Relaxed structures: K2RuF2Cl4

One point defect at a time was put into K2RuF2Cl4: Ru vacancy; Ru interstitial; H interstitial. The perfect cell has 36 atoms. Its lattice was held, and the atoms relaxed.

K2RuF2Cl4 (C2/m), spin-polarized, relaxed in r2SCAN:
{"group": "C2/m", "cell": {"a": 11.097, "b": 6.976, "c": 6.911, "beta": 127.95}, "sites": [["Cl", "8j", 0.0311, 0.2382, 0.2681], ["F", "4i", 0.2118, 0, 0.155], ["K", "4i", 0.2491, 0.5, 0.2067], ["Ru", "2a", 0, 0, 0]]}

A neutral Ru vacancy in K2RuF2Cl4 (C2/m), 36-atom cell, spin-polarized, relaxed in r2SCAN:
{"group": "C2/m", "cell": {"a": 13.822, "b": 13.951, "c": 11.097, "beta": 127.95}, "sites": [["Cl", "8j", 0.1276, 0.3807, 0.0259], ["Cl", "8j", 0.133, 0.3738, 0.5363], ["Cl", "8j", 0.1414, 0.1399, 0.5525], ["Cl", "8j", 0.1615, 0.0943, 0.043], ["F", "4i", 0.085, 0.5, 0.2131], ["F", "4i", 0.0852, 0, 0.2926], ["F", "8j", 0.0668, 0.2537, 0.7086], ["K", "4i", 0.0836, 0.5, 0.7403], ["K", "4i", 0.1113, 0, 0.7516], ["K", "8j", 0.0893, 0.1724, 0.2375], ["Ru", "2b", 0, 0.5, 0], ["Ru", "4h", 0, 0.2546, 0.5]]}

A neutral Ru vacancy in K2RuF2Cl4 (C2/m), 36-atom cell, spin-polarized, relaxed in PBEsol:
{"group": "C2/m", "cell": {"a": 13.729, "b": 13.891, "c": 11.045, "beta": 127.7}, "sites": [["Cl", "8j", 0.1269, 0.3807, 0.024], ["Cl", "8j", 0.1346, 0.3768, 0.5406], ["Cl", "8j", 0.142, 0.144, 0.5554], ["Cl", "8j", 0.161, 0.0908, 0.0448], ["F", "4i", 0.0768, 0, 0.2949], ["F", "4i", 0.0871, 0.5, 0.2141], ["F", "8j", 0.0638, 0.2582, 0.7083], ["K", "4i", 0.0806, 0.5, 0.7401], ["K", "4i", 0.1211, 0, 0.7545], ["K", "8j", 0.0881, 0.1694, 0.2394], ["Ru", "2b", 0, 0.5, 0], ["Ru", "4h", 0, 0.2585, 0.5]]}

A neutral Ru interstitial in K2RuF2Cl4 (C2/m), 36-atom cell, spin-polarized, relaxed in r2SCAN:
{"group": "C2/m", "cell": {"a": 13.822, "b": 13.951, "c": 11.097, "beta": 127.95}, "sites": [["Cl", "8j", 0.1003, 0.3802, 0.9436], ["Cl", "8j", 0.1012, 0.3778, 0.4671], ["Cl", "8j", 0.113, 0.1286, 0.4644], ["Cl", "8j", 0.1385, 0.1192, 0.0089], ["F", "4i", 0.1398, 0.5, 0.7331], ["F", "4i", 0.1861, 0, 0.8219], ["F", "8j", 0.1745, 0.2546, 0.2887], ["K", "4i", 0.1226, 0, 0.2405], ["K", "4i", 0.1534, 0.5, 0.2475], ["K", "8j", 0.151, 0.2284, 0.7589], ["Ru", "2d", 0, 0.5, 0.5], ["Ru", "4f", 0.25, 0.25, 0.5], ["Ru", "4i", 0.2281, 0.5, 0.9628]]}

A neutral Ru interstitial in K2RuF2Cl4 (C2/m), 36-atom cell, spin-polarized, relaxed in PBEsol (doubtful):
{"group": "C2/m", "cell": {"a": 13.729, "b": 13.891, "c": 11.045, "beta": 127.7}, "sites": [["Cl", "8j", 0.0966, 0.3807, 0.9377], ["Cl", "8j", 0.1116, 0.1316, 0.459], ["Cl", "8j", 0.1123, 0.3745, 0.4768], ["Cl", "8j", 0.1417, 0.1186, 0.0133], ["F", "4i", 0.1349, 0.5, 0.7285], ["F", "4i", 0.1892, 0, 0.8257], ["F", "8j", 0.1732, 0.2612, 0.2875], ["K", "4i", 0.1142, 0, 0.2328], ["K", "4i", 0.1522, 0.5, 0.2446], ["K", "8j", 0.1553, 0.2262, 0.7647], ["Ru", "2d", 0, 0.5, 0.5], ["Ru", "4f", 0.25, 0.25, 0.5], ["Ru", "4i", 0.224, 0.5, 0.9571]]}

A neutral H interstitial in K2RuF2Cl4 (C2/m), 36-atom cell, spin-polarized, relaxed in r2SCAN:
{"group": "C2/m", "cell": {"a": 13.822, "b": 13.951, "c": 11.097, "beta": 127.95}, "sites": [["Cl", "8j", 0.1155, 0.1191, 0.9682], ["Cl", "8j", 0.1156, 0.1309, 0.4683], ["Cl", "8j", 0.1161, 0.3809, 0.9691], ["Cl", "8j", 0.1167, 0.3695, 0.4715], ["F", "4i", 0.1723, 0, 0.7873], ["F", "4i", 0.1733, 0.5, 0.7893], ["F", "8j", 0.1718, 0.2512, 0.288], ["H", "2d", 0, 0.5, 0.5], ["K", "4i", 0.146, 0, 0.2502], ["K", "4i", 0.1468, 0.5, 0.2516], ["K", "8j", 0.1469, 0.2497, 0.7509], ["Ru", "4f", 0.25, 0.25, 0.5], ["Ru", "4i", 0.2494, 0, 0.9989]]}

A neutral H interstitial in K2RuF2Cl4 (C2/m), 36-atom cell, spin-polarized, relaxed in PBEsol:
{"group": "C2/m", "cell": {"a": 13.729, "b": 13.891, "c": 11.045, "beta": 127.7}, "sites": [["Cl", "8j", 0.1155, 0.1316, 0.4673], ["Cl", "8j", 0.1156, 0.1186, 0.9671], ["Cl", "8j", 0.116, 0.3815, 0.9679], ["Cl", "8j", 0.1171, 0.3695, 0.4724], ["F", "4i", 0.1736, 0, 0.7873], ["F", "4i", 0.1742, 0.5, 0.789], ["F", "8j", 0.1722, 0.2519, 0.2878], ["H", "2d", 0, 0.5, 0.5], ["K", "4i", 0.1448, 0, 0.2498], ["K", "4i", 0.1458, 0.5, 0.2518], ["K", "8j", 0.146, 0.2498, 0.7507], ["Ru", "4f", 0.25, 0.25, 0.5], ["Ru", "4i", 0.2495, 0, 0.9991]]}
